Sc2NiBi (Amm2)

This crystal was modelled from Sc2NiAs (Amm2) by replacing As by Bi.

Our DFT code relaxed the cell in r2SCAN, with our DFT code's soft PAW datasets, plane waves to 500 eV, Gaussian smearing of 0.1 eV. A copy was also relaxed with the hybrid HSE06 (our DFT code), PBEsol (our DFT code) and the machine-learned potential PET-OMat-S.

Computing times, on virtual CPUs of a shared AMD EPYC server
Method | k-points | One run
r2SCAN (our DFT code) | 10×11×11 | 89 s on 1 CPU
r2SCAN (GPAW) | 10×11×11 | not given
PBEsol (our DFT code) | 10×11×11 | 59 s on 1 CPU
r2SCAN+rVV10 (our DFT code) | 10×11×11 | 66 s on 1 CPU
r2SCAN-L (VASP) | 10×11×11 | not given
HSE06 (our DFT code) | 8×9×9 | 65 s on 6 CPUs
PET-OMat-S | n/a | under 1 s on 1 CPU
PBEsol+DMFT (w2dynamics) | 10×8×10 | not given
One run is the wall time to compute the 4-atom cell from scratch, at fixed geometry with those k-points, plus any analysis of its bands, orbitals and charges, which differs between methods. DMFT's k-points and times are for primitive cells, which can have fewer atoms, and one run covers its bands and all the iterations of its loop.

A machine-learned potential finds that this structure, once disturbed, distorts and gains at least 9 meV per atom. The properties listed below are for a state with no moment on Ni. The Fermi velocity is from interpolated bands, which at times puts it 10 to 20% too low. HSE06 tends to make a metal's bands too wide and its moments too large, so a GGA is often nearer to measurement. The density of states is a broadened average over interpolated bands, and can be 20% or more from the value at the Fermi level itself.

The crystal is orthorhombic (Amm2). Its primitive cell in extended XYZ format, in Å:
4
Lattice="-3.9989 0 0 0 1.9711 -5.35 0 -1.9711 -5.35" pbc="T T T"
Sc 0 0 -0.201
Sc -1.999 0 -7.643
Ni 0 0 -2.721
Bi -1.999 0 -4.588

Property | r2SCAN | HSE06 | PBEsol | PET-OMat-S
Formation energy (eV/atom) | −0.513 | −0.563 | −0.481 | −0.429
Volume per atom (Å³) | 21.09 | 21.04 | 20.49 | 21.36
Bulk modulus (GPa) | n/a | 86 | 87 | 79
Density of states at E_F (states/eV per atom) | 0.49 | 0.37 | 0.62 | n/a
Shear modulus (GPa) | n/a | 48 | 43 | 38
Debye temperature from elasticity (K) | n/a | 311 | 297 | 280
Highest phonon at Γ (cm⁻¹) | 224 | 227 | 224 | 214
Mean Fermi velocity (10⁵ m/s) | 3.2 | 4.0 | 2.9 | n/a

It has no band gap in r2SCAN. It has none in HSE06 either. Dynamical mean-field theory (PBEsol+DMFT in w2dynamics; U = 8.5 eV and J = 0.93 eV on Ni d) describes the paramagnet at 600 K. Such results depend on U and J. The paramagnet is a Fermi liquid. It has a mass enhancement of 1.1 and no large unscreened d moment.

At 0 K, r2SCAN finds no imaginary vibration at the zone centre, though PET-OMat-S finds it unstable, with imaginary vibration in a supercell of 64 atoms (down to 52i cm⁻¹).